Relaxed structures: BaSrTi2O6

The amount of F in BaSrTi2O6 was varied, by putting it in place of one O atom (site 2 of 4) in cells of 20 and 10 atoms. In each cell the atoms and the lattice relaxed.

BaSrTi2O6 (Amm2), relaxed in WC (Quantum ESPRESSO):
{"group": "Amm2", "cell": {"a": 3.923, "b": 7.855, "c": 7.922}, "sites": [["Ba", "2b", 0.5, 0, 0.5386], ["O", "2a", 0, 0, 0.2797], ["O", "2a", 0, 0, 0.7846], ["O", "4d", 0, 0.2451, 0.031], ["O", "4e", 0.5, 0.2486, 0.2817], ["Sr", "2b", 0.5, 0, 0.0436], ["Ti", "4d", 0, 0.2493, 0.794]]}

F substituting for O (site 2 of 4) in BaSrTi2O6 (Amm2), 8.33% F, spin-polarized, relaxed in r2SCAN (VASP):
{"group": "Imm2", "cell": {"a": 7.902, "b": 8.018, "c": 7.916}, "sites": [["Ba", "4c", 0.249, 0, 0.5354], ["F", "2a", 0, 0, 0.2803], ["O", "2a", 0, 0, 0.7897], ["O", "2b", 0, 0.5, 0.29], ["O", "2b", 0, 0.5, 0.7821], ["O", "4d", 0, 0.244, 0.0383], ["O", "4d", 0, 0.2523, 0.5334], ["O", "8e", 0.2475, 0.2478, 0.2853], ["Sr", "4c", 0.2495, 0, 0.0371], ["Ti", "4d", 0, 0.25, 0.787], ["Ti", "4d", 0, 0.2647, 0.2872]]}

F substituting for O (site 2 of 4) in BaSrTi2O6 (Amm2), 8.33% F, spin-polarized, relaxed in PBEsol (GPAW):
{"group": "Imm2", "cell": {"a": 7.869, "b": 7.977, "c": 7.882}, "sites": [["Ba", "4c", 0.2494, 0, 0.5356], ["F", "2a", 0, 0, 0.2807], ["O", "2a", 0, 0, 0.7897], ["O", "2b", 0, 0.5, 0.2898], ["O", "2b", 0, 0.5, 0.782], ["O", "4d", 0, 0.2438, 0.0384], ["O", "4d", 0, 0.2525, 0.5336], ["O", "8e", 0.2476, 0.2479, 0.2854], ["Sr", "4c", 0.2498, 0.5, 0.5364], ["Ti", "4d", 0, 0.25, 0.7869], ["Ti", "4d", 0, 0.2641, 0.287]]}

F substituting for O (site 2 of 4) in BaSrTi2O6 (Amm2), 16.7% F, relaxed in r2SCAN (VASP):
10
Lattice="3.9502 0 0 0 4.0573 3.9646 0 -4.0573 3.9646" pbc="T T T"
Sr 1.975 0 0.276
F 0 0 2.227
Ti 0 -2.149 2.278
O 1.975 -2.013 2.265
O 1.975 2.013 2.265
Ti 0 2.149 2.278
Ba 1.975 0 4.247
O 0 -2.07 4.255
O 0 2.07 4.255
O 0 0 6.261

F substituting for O (site 2 of 4) in BaSrTi2O6 (Amm2), 16.7% F, relaxed in PBEsol (GPAW):
10
Lattice="3.9341 0 0 0 4.032 3.9486 0 -4.032 3.9486" pbc="T T T"
Sr 1.967 0 0.26
F 0 0 2.226
Ti 0 -2.132 2.267
O 1.967 -2.004 2.26
O 1.967 2.004 2.26
Ti 0 2.132 2.267
O 0 -2.062 4.24
Ba 1.967 0 4.233
O 0 2.062 4.24
O 0 0 6.231

F substituting for O (site 2 of 4) in BaSrTi2O6 (Amm2), 16.7% F, relaxed in WC (Quantum ESPRESSO):
10
Lattice="3.9281 0 0 0 4.021 3.9406 0 -4.021 3.9406" pbc="T T T"
Sr 1.964 0 0.259
F 0 0 2.222
Ti 0 -2.125 2.262
O 1.964 -1.998 2.255
O 1.964 1.998 2.255
Ti 0 2.125 2.262
O 0 -2.055 4.231
Ba 1.964 0 4.226
O 0 2.055 4.231
O 0 0 6.218
